Computed properties of Sr2HfPtO6 (C2/m)

The starting structure is a calculated one, made by putting other elements into a structure from the Materials Project or the Crystallography Open Database and relaxing it with the learned potential PET-OMat.

The geometry is from r2SCAN (our DFT code, 500 eV cutoff) under symmetry constraints. Single-point runs followed with the hybrid HSE06 (VASP). Values from PBEsol (our DFT code) follow a separate relaxation.

Computing times, on virtual CPUs of a shared AMD EPYC server
Method | k-points | One run
r2SCAN (our DFT code) | 6×6×5 | 50 s on 1 CPU
PBEsol (our DFT code) | 6×6×5 | 37 s on 1 CPU
r2SCAN+D3(BJ)-ATM (our DFT code) | 6×6×5 | 40 s on 1 CPU
SOGGA11-X (VASP) | 3×3×3 | not given
HSE06 (VASP) | 3×3×3 | not given
HSE06+BSE (VASP) | 6×6×6 | not given
One run is the wall time to compute the 10-atom cell from scratch, at fixed geometry with those k-points, plus any analysis of its bands, orbitals and charges, which differs between methods. The time of a method with +BSE in its name includes its semilocal bands and screening, but not the run whose gap it borrows.

Spin-orbit coupling is left out of the properties listed below, though the crystal holds Pt.

data_Sr2HfPtO6
_symmetry_space_group_name_H-M 'C2/m'
_symmetry_Int_Tables_number 12
_cell_length_a 9.822
_cell_length_b 5.659
_cell_length_c 5.723
_cell_angle_alpha 90
_cell_angle_beta 125.46
_cell_angle_gamma 90
loop_
_atom_site_label
_atom_site_fract_x
_atom_site_fract_y
_atom_site_fract_z
O1 0.247 0 0.3094
O2 0.4666 0.2529 0.2137
Sr1 0.7485 0 0.2436
Hf1 0 0.5 0.5
Pt1 0 0 0

At 0 K, r2SCAN finds no imaginary vibration at the zone centre, though the machine-learned potential SevenNet-l3i5 finds it unstable, with imaginary vibration in a supercell of 80 atoms (down to 55i cm⁻¹).

Band gap (eV): r2SCAN gives 2.18, HSE06 gives 3.45, PBEsol gives 1.77
Formation energy (eV/atom): r2SCAN gives −2.705, PBEsol gives −2.534
Volume per atom (Å³): r2SCAN gives 12.95, PBEsol gives 12.78
Mean static permittivity: r2SCAN gives 18.2, PBEsol gives 19.1
Bulk modulus (GPa): PBEsol gives 180
Long-wavelength refractive index: r2SCAN gives 2.26, PBEsol gives 2.37

In r2SCAN the gap is indirect; the valence edge is mainly O p and Pt d. SOGGA11-X typically makes a semiconductor's gap 1.6 eV too wide. The hybrid SOGGA11-X in the program VASP disagrees on the band gap, giving 5.82 eV. Excitons were added by the Bethe-Salpeter equation (HSE06+BSE, in VASP), on r2SCAN bands moved rigidly to the gap of HSE06. In tests, such excitons' binding energies lay 10 to 90% above those of published calculations. The ions are held still. In a polar crystal their screening weakens the real binding, at times severalfold if it is well under 1 eV. In HSE06+BSE, the lowest direct exciton's binding energy is 1.10 eV. The binding energy counts from the smallest direct gap, and that exciton is dark or weak.